Relaxed structures: MgTiTa2O8

One point defect at a time was put into MgTiTa2O8: O vacancy (next to 1 Ta and 1 Ti); Ti-on-Ta antisite (8-fold site); Ta vacancy (6-fold site). The perfect cell has 24 atoms. Its lattice was held, and the atoms relaxed.

A neutral O vacancy (next to 1 Ta and 1 Ti) in MgTiTa2O8 (C2), 24-atom cell, relaxed in r2SCAN:
23
Lattice="3.5973 5.2576 -0.0776 3.5973 -5.2576 -0.0776 -0.2485 0 -6.5995" pbc="T T T"
O 1.653 -2.179 -6.625
Ta 3.4 3.903 -6.607
O 3.561 2.109 -5.317
O 3.354 -0.523 -5.133
Ta 5.33 1.274 -5.145
Mg 1.675 1.38 -4.988
O 3.411 -3.047 -4.88
O 3.165 4.753 -4.862
O 5.4 -2.177 -3.377
Ta 3.672 -1.351 -3.375
O 4.904 0.416 -3.441
O 1.766 -2.133 -3.298
O 1.444 0.396 -3.185
Ti 3.698 3.912 -3.17
O 3.647 -2.957 -1.813
Mg 5.353 1.56 -1.81
Ta 1.787 1.42 -1.654
O 3.525 2.372 -1.662
O 3.404 -0.43 -1.626
O 5.73 0.37 -0.221
O 5.401 -2.223 -0.119
Ti 3.646 -1.488 -0.115
O 1.349 0.381 -0.133

A neutral O vacancy (next to 1 Ta and 1 Ti) in MgTiTa2O8 (C2), 24-atom cell, relaxed in PBEsol:
23
Lattice="3.6024 5.2256 -0.0751 3.6024 -5.2256 -0.0751 -0.2529 0 -6.5806" pbc="T T T"
O 1.667 -2.178 -6.575
Ta 3.405 3.876 -6.576
O 3.558 2.109 -5.308
O 3.322 -0.512 -5.12
Ta 5.353 1.293 -5.126
Mg 1.694 1.34 -4.974
O 3.449 -3.021 -4.852
O 3.14 4.737 -4.831
Ta 3.688 -1.345 -3.368
O 4.874 0.414 -3.439
O 5.425 -2.166 -3.341
O 1.769 -2.138 -3.324
O 1.41 0.378 -3.17
Ti 3.717 3.888 -3.17
O 3.649 -2.925 -1.811
Mg 5.365 1.538 -1.802
O 3.544 2.375 -1.655
O 3.379 -0.408 -1.62
Ta 1.797 1.413 -1.647
O 5.737 0.355 -0.211
O 5.411 -2.22 -0.132
Ti 3.665 -1.471 -0.118
O 1.329 0.37 -0.129

A neutral Ti-on-Ta antisite (8-fold site) in MgTiTa2O8 (C2), 24-atom cell, spin-polarized, relaxed in r2SCAN:
24
Lattice="3.5973 5.2576 -0.0776 3.5973 -5.2576 -0.0776 -0.2485 0 -6.5995" pbc="T T T"
O 1.52 -2.131 -6.532
O 5.506 0.397 -6.527
O 3.246 -0.501 -5.174
O 3.457 -3.039 -5.083
Ta 5.222 1.571 -5.071
O 3.366 2.273 -5.108
Mg 1.622 1.108 -4.995
O 3.596 4.751 -4.848
O 4.928 0.469 -3.601
O 1.743 -2.112 -3.465
Ti 3.473 -1.162 -3.377
Ti 3.473 3.664 -3.377
O 5.203 -2.112 -3.29
O 2.018 0.469 -3.154
O 3.351 4.751 -1.907
Mg 5.324 1.108 -1.76
O 3.489 -3.039 -1.672
Ta 1.724 1.571 -1.684
O 3.7 -0.501 -1.581
O 3.58 2.273 -1.647
O 5.426 -2.131 -0.223
O 1.44 0.397 -0.228
Ti 3.597 -1.563 -0.078
Ta 3.597 4.007 -0.078

A neutral Ti-on-Ta antisite (8-fold site) in MgTiTa2O8 (C2), 24-atom cell, spin-polarized, relaxed in PBEsol:
24
Lattice="3.6024 5.2256 -0.0751 3.6024 -5.2256 -0.0751 -0.2529 0 -6.5806" pbc="T T T"
O 1.539 -2.135 -6.522
O 5.531 0.372 -6.494
O 3.221 -0.485 -5.153
Ta 5.24 1.572 -5.053
O 3.373 2.275 -5.121
O 3.463 -2.989 -4.994
Mg 1.622 1.11 -4.974
O 3.615 4.739 -4.83
O 4.912 0.433 -3.608
O 1.711 -2.117 -3.443
Ti 3.476 -1.207 -3.365
Ti 3.476 3.654 -3.365
O 5.241 -2.117 -3.288
O 2.04 0.433 -3.123
O 3.337 4.739 -1.901
Mg 5.33 1.11 -1.757
O 3.489 -2.989 -1.737
Ta 1.712 1.572 -1.678
O 3.731 -0.485 -1.578
O 3.579 2.275 -1.61
O 5.413 -2.135 -0.209
O 1.42 0.372 -0.237
Ti 3.602 -1.521 -0.075
Ta 3.602 3.973 -0.075

A neutral Ta vacancy (6-fold site) in MgTiTa2O8 (C2), 24-atom cell, spin-polarized, relaxed in r2SCAN:
23
Lattice="3.5973 5.2576 -0.0776 3.5973 -5.2576 -0.0776 -0.2485 0 -6.5995" pbc="T T T"
Ta 3.298 3.889 -6.675
O 5.105 -2.131 -6.585
O 5.624 0.482 -6.549
O 1.629 -1.963 -6.35
O 0.961 0.239 -6.303
O 3.435 2.169 -5.37
O 3.503 -0.639 -5.302
Ta 5.21 1.534 -5.066
Mg 1.612 1.647 -4.988
O 3.319 4.618 -4.753
O 3.387 -3.088 -4.685
O 2.264 0.239 -3.674
O 1.595 -1.963 -3.626
O 4.796 0.482 -3.583
O 5.314 -2.131 -3.548
Ta 3.524 -1.369 -3.38
Ti 3.453 3.522 -3.004
O 3.246 -2.801 -1.916
Mg 5.334 1.059 -1.766
O 3.305 4.847 -1.848
O 3.765 -0.411 -1.607
O 3.824 2.456 -1.539
Ti 3.618 -1.735 -0.451

A neutral Ta vacancy (6-fold site) in MgTiTa2O8 (C2), 24-atom cell, spin-polarized, relaxed in PBEsol:
23
Lattice="3.6024 5.2256 -0.0751 3.6024 -5.2256 -0.0751 -0.2529 0 -6.5806" pbc="T T T"
O 5.107 -2.139 -6.582
O 5.621 0.453 -6.532
O 1.63 -1.972 -6.333
O 0.948 0.217 -6.29
O 3.438 2.149 -5.366
O 3.51 -0.649 -5.277
Ta 5.214 1.516 -5.048
Mg 1.611 1.599 -4.973
O 3.387 -3.077 -4.655
O 3.316 4.576 -4.744
O 2.275 0.217 -3.656
O 1.593 -1.972 -3.613
O 4.807 0.453 -3.564
O 5.321 -2.139 -3.514
Ta 3.527 -1.35 -3.364
Ti 3.442 3.543 -3.014
O 3.24 -2.759 -1.9
O 3.311 4.858 -1.851
Mg 5.34 1.084 -1.758
O 3.767 -0.368 -1.59
O 3.839 2.467 -1.541
Ti 3.636 -1.683 -0.427
Ta 3.551 3.876 -0.077
